Trigonal CuZnSi2O6 from first principles

This crystal was derived from CdZnSi2O6 (P3m1; itself made from InGaO3 by substitution) by replacing Cd by Cu.

Method
Structure relaxed by r2SCAN in the program VASP. Relaxed separately: PBEsol (VASP) and the machine-learned potential MACE-MPA-0.

Computing times, on virtual CPUs of a shared Intel Xeon server
Method | k-points | One run
r2SCAN (VASP) | 11×11×3 | 8.2 min on 2 CPUs
PBEsol (VASP) | 11×11×3 | 4.1 min on 1 CPU
MACE-MPA-0 | n/a | under 1 s on 1 CPU
One run is the wall time to compute the 10-atom cell from scratch, at fixed geometry with those k-points, plus any analysis of its bands, orbitals and charges, which differs between methods.

A machine-learned potential finds that this structure, once disturbed, distorts and gains at least 361 meV per atom. r2SCAN often misses the gap of magnetic compounds like this one. Optical values are for the mean permittivity over polarisations, from direct transitions, broadened by 0.1 eV or more, and lack excitons, local fields and phonons. They have a k-mesh of their own (16×16×4), which can leave them a few per cent off. In tests on transparent crystals, the index at 589 nm was typically 11% too high in PBEsol and 6% too high in r2SCAN. Where d or f shells are partly filled, semilocal DFT can put their empty levels several eV too low, or make an insulator a metal, and the spectrum is then far off. Bulk CuZnSi2O6 was computed with parallel spins. At its relaxed geometry under PBEsol, the lower of two antiparallel starts ends within 15 meV per magnetic atom, so the true order is left open.

Properties
Method | Formation energy (eV/atom) | Spin moment per atom (μB) | Volume per atom (Å³) | Reflectance at 589 nm (%)
r2SCAN | −1.686 | 0.10 | 9.46 | 15.0
PBEsol | −1.596 | 0.10 | 9.49 | 13.3
MACE-MPA-0 | −1.620 | n/a | 9.86 | n/a

It has no band gap in r2SCAN, and the states at the Fermi level are mainly Cu d and O p. The hybrid HSE06 in the program VASP has no result, as it failed a test of convergence.

Stability
At 0 K, MACE-MPA-0 finds it unstable against strain.

Structure
data_CuZnSi2O6
_symmetry_space_group_name_H-M 'P3m1'
_symmetry_Int_Tables_number 156
_cell_length_a 3.089
_cell_length_b 3.089
_cell_length_c 11.451
_cell_angle_alpha 90
_cell_angle_beta 90
_cell_angle_gamma 120
loop_
_atom_site_label
_atom_site_fract_x
_atom_site_fract_y
_atom_site_fract_z
O1 0.6667 0.3333 0.3835
O2 0 0 0.9589
O3 0 0 0.5736
O4 0.6667 0.3333 0.0879
O5 0.3333 0.6667 0.232
O6 0.3333 0.6667 0.8192
Si1 0.6667 0.3333 0.2425
Si2 0.3333 0.6667 0.9746
Zn1 0 0 0.7357
Cu1 0.3333 0.6667 0.4921